Relaxed structures: Ge3Si2C3

Films of Ge3Si2C3 with (11-20) faces were cut to different thicknesses. Each has the bulk's composition, and bare surfaces. Indices refer to the conventional cell of the ordered crystal (P3m1). The in-plane lattice was held at the bulk's, and all atoms relaxed.

Ge3Si2C3 (P3m1), relaxed in PBE (GPAW):
{"group": "P3m1", "cell": {"a": 3.297, "c": 11.782}, "sites": [["C", "1a", 0, 0, 0.8038], ["C", "1b", "1/3", "2/3", 0.4524], ["C", "1b", "1/3", "2/3", 0.5878], ["Ge", "1b", "1/3", "2/3", 0.0746], ["Ge", "1b", "1/3", "2/3", 0.8613], ["Ge", "1c", "2/3", "1/3", 0.3908], ["Si", "1a", 0, 0, 0.6423], ["Si", "1c", "2/3", "1/3", 0.1872]]}

The (11-20) surface of Ge3Si2C3 (P3m1), 4.9 Å film, relaxed in PBE (GPAW):
24
Lattice="11.7815 0 0 0 5.7107 0 0 0 16.2972" pbc="T T F"
Ge 10.851 1.377 5.757
Ge 1.445 0.982 6.616
C 2.326 2.702 6.619
Ge 7.278 4.81 6.627
C 6.356 0.853 6.694
Si 9.744 5.132 6.661
C 4.992 1.001 6.758
Si 4.083 2.637 6.806
Si 9.736 1.484 8.149
Ge 7.298 1.909 8.149
Ge 10.88 3.622 8.149
Ge 1.596 3.715 8.149
C 6.424 3.744 8.149
C 4.91 3.817 8.149
C 2.247 5.599 8.149
Si 4.136 5.651 8.149
C 4.992 1.001 9.539
Si 4.083 2.637 9.491
C 6.356 0.853 9.603
Si 9.744 5.132 9.636
Ge 1.445 0.982 9.681
C 2.326 2.702 9.678
Ge 7.278 4.81 9.67
Ge 10.851 1.377 10.54

The (11-20) surface of Ge3Si2C3 (P3m1), 6.6 Å film, relaxed in PBE (GPAW):
32
Lattice="11.7815 0 0 0 5.7107 0 0 0 17.9458" pbc="T T F"
Ge 10.935 1.324 5.447
Ge 7.159 4.715 6.425
Si 9.65 5.26 6.511
Ge 1.477 0.987 6.565
C 6.343 0.807 6.801
C 4.998 1.043 6.81
C 2.409 2.665 6.788
Si 4.154 2.695 6.97
Si 9.742 1.539 7.89
Ge 10.786 3.723 7.967
Ge 7.309 1.962 8.129
Ge 1.522 3.765 8.138
C 2.223 5.641 8.115
Si 4.138 5.677 8.127
C 6.473 3.817 8.219
C 4.932 3.871 8.24
C 4.932 1.016 9.706
C 6.473 0.962 9.727
Ge 1.522 0.91 9.808
C 2.223 2.785 9.831
Si 4.138 2.822 9.819
Ge 7.309 4.817 9.817
Ge 10.786 0.867 9.979
Si 9.742 4.395 10.056
Si 4.154 5.551 10.976
C 6.343 3.662 11.145
C 4.998 3.898 11.136
C 2.409 5.521 11.157
Si 9.65 2.405 11.434
Ge 1.477 3.842 11.381
Ge 7.159 1.86 11.521
Ge 10.935 4.18 12.498

The (11-20) surface of Ge3Si2C3 (P3m1), 8.2 Å film, relaxed in PBE (GPAW):
40
Lattice="11.7815 0 0 0 5.7107 0 0 0 19.5944" pbc="T T F"
Ge 11.017 1.394 5.442
Si 9.589 5.323 6.345
Ge 7.072 4.668 6.364
Ge 1.61 0.942 6.495
C 6.298 0.779 6.821
C 2.44 2.67 6.786
C 4.97 1.052 6.857
Si 4.184 2.762 6.913
Ge 10.768 3.744 7.728
Si 9.691 1.559 7.802
Ge 7.269 1.951 8.14
Ge 1.521 3.773 8.108
C 6.486 3.834 8.207
C 2.245 5.651 8.17
Si 4.15 5.685 8.217
C 4.933 3.878 8.258
Ge 1.539 0.94 9.797
C 6.451 0.948 9.797
Ge 10.81 0.881 9.797
C 4.894 0.976 9.797
C 2.216 2.851 9.797
Si 4.165 2.864 9.797
Si 9.776 4.46 9.797
Ge 7.293 4.77 9.797
C 4.933 3.878 11.336
C 6.486 3.834 11.387
C 2.245 5.651 11.424
Si 4.15 5.685 11.377
Ge 7.269 1.951 11.454
Ge 1.521 3.773 11.487
Si 9.691 1.559 11.792
Ge 10.768 3.744 11.866
C 4.97 1.052 12.738
Si 4.184 2.762 12.681
C 6.298 0.779 12.774
C 2.44 2.67 12.809
Ge 1.61 0.942 13.099
Ge 7.072 4.668 13.231
Si 9.589 5.323 13.25
Ge 11.017 1.394 14.152
